Crystal record: RuCu (P3m1)

RuCu was built from RuCo (P3m1; itself made from Co by substitution) by replacing Co by Cu.

Method
We optimised the atoms and lattice with plane-wave PBEsol, keeping the symmetry. For comparison we relaxed it with the machine-learned potential MACE-MPA-0.

Computing times, on virtual CPUs of a shared Intel Xeon (Granite Rapids) server
Method | k-points | One run
PBEsol | 17×17×3 | 3.6 min on 1 CPU
r2SCAN+rVV10 | 17×17×3 | 3.1 min on 1 CPU
MACE-MPA-0 | n/a | under 1 s on 1 CPU
One run is the wall time to compute the 8-atom cell from scratch, at fixed geometry with those k-points, plus any analysis of its bands, orbitals and charges, which differs between methods.

The density of states is a broadened average over interpolated bands, and can be 20% or more from the value at the Fermi level itself.

Structure
Trigonal, P3m1 (No. 156), with a = 2.626 Å, c = 16.939 Å
Cu 1c (2/3, 1/3, 0.1882), 1b (1/3, 2/3, 0.5651), 1c (2/3, 1/3, 0.6841), 1c (2/3, 1/3, 0.9362)
Ru 1b (1/3, 2/3, 0.0624), 1b (1/3, 2/3, 0.3163), 1c (2/3, 1/3, 0.4376), 1b (1/3, 2/3, 0.8101)

Properties
Property | PBEsol | MACE-MPA-0
Formation energy (eV/atom) | 0.248 | 0.222
Volume per atom (Å³) | 12.64 | 13.14
Bulk modulus (GPa) | n/a | 201
Density of states at E_F (states/eV per atom) | 1.07 | n/a

It has no band gap in PBEsol, and the states at the Fermi level are mainly Ru d.

Stability
At 0 K, MACE-MPA-0 finds no imaginary vibration at the zone centre. In PBEsol it is unstable against its elements.